Relaxed structures: PdPt5Ge3

Films of PdPt5Ge3 with (010) faces were cut to different thicknesses. Each has the bulk's composition, and bare surfaces. Indices refer to the conventional cell of the ordered crystal (Amm2). On the hexagonal axes of the simpler crystal in which Pd and Pt aren't told apart, (010) is of the type {10-10}. The in-plane lattice was held at the bulk's, and all atoms relaxed.

The (010) surface of PdPt5Ge3 (Amm2), 5.8 Å film, relaxed in PBEsol (GPAW):
9
Lattice="3.5452 0 0 0 6.6625 0 0 0 17.4476" pbc="T T F"
Ge 0 0.001 6.706
Pt 1.773 1.69 6.69
Pt 0 4.249 7.107
Pt 0 1.792 8.724
Ge 1.773 3.574 8.724
Pd 1.773 6.072 8.724
Pt 0 4.249 10.34
Ge 0 0.001 10.742
Pt 1.773 1.69 10.758

The (010) surface of PdPt5Ge3 (Amm2), 11.6 Å film, relaxed in PBEsol (GPAW):
18
Lattice="3.5452 0 0 0 6.6625 0 0 0 23.2265" pbc="T T F"
Pt 1.773 1.683 6.738
Ge 0 6.6 6.695
Pt 0 4.124 7.107
Pd 1.773 5.979 8.507
Ge 1.773 3.398 8.663
Pt 0 1.55 8.871
Pt 0 4.37 10.217
Ge 0 0.079 10.744
Pt 1.773 2.198 11.027
Pt 1.773 5.529 12.2
Ge 0 3.411 12.483
Pt 0 1.039 13.01
Pt 0 4.881 14.356
Ge 1.773 0.067 14.563
Pd 1.773 2.648 14.72
Pt 0 0.793 16.12
Ge 0 3.268 16.532
Pt 1.773 5.015 16.488

The (010) surface of PdPt5Ge3 (Amm2), 17.3 Å film, relaxed in PBEsol (GPAW):
27
Lattice="3.5452 0 0 0 6.6625 0 0 0 29.0055" pbc="T T F"
Pt 1.773 1.616 6.727
Ge 0 6.54 6.69
Pt 0 4.072 7.117
Pd 1.773 5.932 8.535
Ge 1.773 3.366 8.679
Pt 0 1.531 8.839
Pt 0 4.343 10.256
Ge 0 0.053 10.707
Pt 1.773 2.166 11.003
Pt 1.773 5.448 12.251
Ge 0 3.418 12.544
Pt 0 1 12.945
Ge 1.773 0.076 14.503
Pd 1.773 2.672 14.503
Pt 0 4.894 14.503
Pt 0 1 16.06
Ge 0 3.418 16.461
Pt 1.773 5.448 16.754
Pt 1.773 2.166 18.002
Ge 0 0.053 18.299
Pt 0 4.343 18.749
Pt 0 1.531 20.167
Ge 1.773 3.366 20.326
Pd 1.773 5.932 20.47
Pt 0 4.072 21.888
Pt 1.773 1.616 22.278
Ge 0 6.54 22.315
